Computed properties of Al2S2IBr (Cm)

Al2S2IBr was built from Al2S2ClBr (Cm) by replacing Cl by I.

We optimised the atoms and lattice with plane-wave HSE06+D3 in VASP, keeping the symmetry. For comparison we relaxed it with r2SCAN+D3(BJ) (our DFT code) and the machine-learned potential PET-OMat-S+D3(BJ).

Computing times, on virtual CPUs of a shared AMD EPYC server
Method | k-points | One run
HSE06+D3 (VASP) | 3×2×3 | not given
r2SCAN+D3(BJ) (our DFT code) | 7×4×7 | 68 s on 1 CPU
MGGAC (VASP) | 7×4×7 | not given
r2SCAN+D3(BJ) (GPAW) | 7×4×7 | not given
DSH (VASP) | 4×2×4 | not given
PET-OMat-S+D3(BJ) | n/a | under 1 s on 1 CPU
One run is the wall time to compute the 6-atom cell from scratch, at fixed geometry with those k-points, plus any analysis of its bands, orbitals and charges, which differs between methods. One run of DSH (VASP) leaves out the run for its permittivity. Semilocal runs correct the energies, forces and stresses of HSE06+D3 (VASP) for a coarse k-mesh, and a single run's time leaves them out.

Spin-orbit coupling is left out of the properties listed below, though the crystal holds I. The formation energy's elemental references include the Br2 molecule, the I2 molecule and the S8 molecule. HSE06+D3 (VASP): In tests on layered crystals, this functional mostly had a layer's own lattice within 1%, but put the layers 2 to 3% too far apart. The HSE06+D3 k-mesh is coarse, which can put its gap about 0.1 eV off.

data_Al2S2IBr
_symmetry_space_group_name_H-M 'Cm'
_symmetry_Int_Tables_number 8
_cell_length_a 14.54
_cell_length_b 3.751
_cell_length_c 6.975
_cell_angle_alpha 90
_cell_angle_beta 108.89
_cell_angle_gamma 90
loop_
_atom_site_label
_atom_site_fract_x
_atom_site_fract_y
_atom_site_fract_z
Al1 0.0014 0 0.986
Al2 0.3583 0 0.0908
S1 0.5257 0 0.1884
S2 0.8336 0 0.888
I1 0.2827 0 0.3591
Br1 0.0708 0 0.7417

Band gap (eV): HSE06+D3 gives 2.84, r2SCAN+D3(BJ) gives 2.29
Formation energy (eV/atom): r2SCAN+D3(BJ) gives −1.266, PET-OMat-S+D3(BJ) gives −1.145
Volume per atom (Å³): HSE06+D3 gives 29.99, r2SCAN+D3(BJ) gives 28.44, PET-OMat-S+D3(BJ) gives 27.57
Bulk modulus (GPa): PET-OMat-S+D3(BJ) gives 15

In HSE06+D3 the gap is direct; the valence edge is mainly I p; the conduction edge is mainly Al s and Al p. The hybrid DSH in the program VASP disagrees on the band gap, giving 4.04 eV. LDA in our DFT code has no result, as its relaxation didn't settle in 14 steps.

At 0 K, HSE06+D3 finds no imaginary vibration at the zone centre.